Computed properties of SrEu3Mg4 (P4/mmm)

This crystal was derived from SrCa3Mg4 (P4/mmm) by replacing Ca by Eu.

Method
Structure relaxed by PBEsol in our DFT code. Relaxed separately: the hybrid HSE06 (our DFT code) and PBEsol+U (VASP; U = 6 eV on Eu f).

Computing times, on virtual CPUs of a shared AMD EPYC server
Method | k-points | One run
PBEsol (our DFT code) | 7×7×5 | 1.8 min on 1 CPU
PBEsol+U (VASP) | 7×7×5 | not given
HISS (our DFT code) | 6×6×4 | 83 s on 16 CPUs
HSE06 (our DFT code) | 6×6×4 | 2.3 min on 16 CPUs
One run is the wall time to compute the 8-atom cell from scratch, at fixed geometry with those k-points, plus any analysis of its bands, orbitals and charges, which differs between methods.

PBEsol: Without U the 4f levels lie too near the Fermi level. HSE06: An open 4f shell can settle in one of several states, which need not be the lowest. PBEsol+U: An open 4f shell can settle in one of several states. HSE06 tends to make a metal's bands too wide and its moments too large, so a GGA is often nearer to measurement. The density of states is a broadened average over interpolated bands, and can be 20% or more from the value at the Fermi level itself. Bulk SrEu3Mg4 was computed with parallel spins. At its relaxed geometry under PBEsol, the lower of two antiparallel starts ends within 15 meV per magnetic atom, so the true order is left open.

Structure
The crystal is tetragonal (P4/mmm). Its primitive cell in extended XYZ format, in Å:
8
Lattice="5.6434 0 0 0 5.6434 0 0 0 7.9847" pbc="T T T"
Mg 0 2.822 2.058
Mg 0 2.822 5.927
Mg 2.822 0 2.058
Mg 2.822 0 5.927
Eu 0 0 3.992
Eu 2.822 2.822 0
Eu 2.822 2.822 3.992
Sr 0 0 0

Stability
At 0 K, PBEsol finds no imaginary vibration at the zone centre.

Properties
Property | PBEsol | HSE06 | PBEsol+U
Formation energy (eV/atom) | −0.086 | −0.074 | n/a
Spin moment per atom (μB) | 2.69 | 2.82 | 2.72
Volume per atom (Å³) | 31.79 | 35.69 | 33.35
Bulk modulus (GPa) | 24 | 20 | n/a
Density of states at E_F (states/eV per atom) | 1.49 | 0.75 | 0.81

It has no band gap in PBEsol, and the states at the Fermi level are mainly Eu f and Eu d. It has none in HISS or HSE06 either. r2SCAN in our DFT code has no result, as its electronic state failed the program's own checks.